Computed properties of Zr3Ti3C4 (C2)

Zr3Ti3C4 was modelled from Zr3Mo3C4 (C2; itself made from Zr3N2 by substitution) by replacing Mo by Ti.

r2SCAN: meta-GGA DFT, gave the structure
HSE06: hybrid DFT, relaxed for itself

Computing times, on virtual CPUs of a shared AMD EPYC server
Method | k-points | One run
r2SCAN | 7×7×6 | 1.8 min on 1 CPU
r2SCAN+D3(BJ)-ATM | 7×7×6 | 80 s on 1 CPU
HSE06 | 7×7×6 | 84 s on 6 CPUs
One run is the wall time to compute the 10-atom cell from scratch, at fixed geometry with those k-points, plus any analysis of its bands, orbitals and charges, which differs between methods.

The formation energy's elemental references include diamond-cubic C. The resistivity is only the part that phonons cause in a perfect, ordered crystal, by the Boltzmann equation with harmonic phonons and no thermal expansion. In tests, half of 74 compounds measured 1.1 to 2 times r2SCAN's value, or 1.2 to 2.1 times PBEsol's, in part from their defects. A quarter measured more, carbides often several times as much, and a few about a third less than was computed. With a mean free path under about 3 nm a real metal's resistivity begins to saturate. That is left out, and may be why PBEsol puts titanium's and vanadium's about 25% high. Vanadium's is 60% high in r2SCAN, which makes its coupling too strong. The mean over directions is the inverse of the mean conductivity, and is near a polycrystal's value. HSE06 tends to make a metal's bands too wide and its moments too large, so a GGA is often nearer to measurement.

data_Zr3Ti3C4
_symmetry_space_group_name_H-M 'C2'
_symmetry_Int_Tables_number 5
_cell_length_a 9.504
_cell_length_b 5.581
_cell_length_c 6.102
_cell_angle_alpha 90
_cell_angle_beta 121.63
_cell_angle_gamma 90
loop_
_atom_site_label
_atom_site_fract_x
_atom_site_fract_y
_atom_site_fract_z
C1 0.0743 0.7524 0.2635
C2 0.1024 0.2468 0.7794
Zr1 0.1654 0.0922 0.4981
Zr2 0 0.4233 0
Ti1 0 0.5618 0.5
Ti2 0.1574 0.9159 0.0024

Method | Formation energy (eV/atom) | Volume per atom (Å³) | Resistivity from phonons at 300 K (mean over directions), in μΩ cm
r2SCAN | −0.726 | 13.78 | 97.6
HSE06 | −0.697 | 13.56 | n/a

It has no band gap in r2SCAN, and the states at the Fermi level are mainly Ti d and Zr d. It has none in HSE06 either. PBEsol in a DFT program disagrees on the resistivity from phonons at 300 K (mean over directions), giving 72.7 μΩ cm.

At 0 K, r2SCAN finds no imaginary vibration in a supercell of 80 atoms.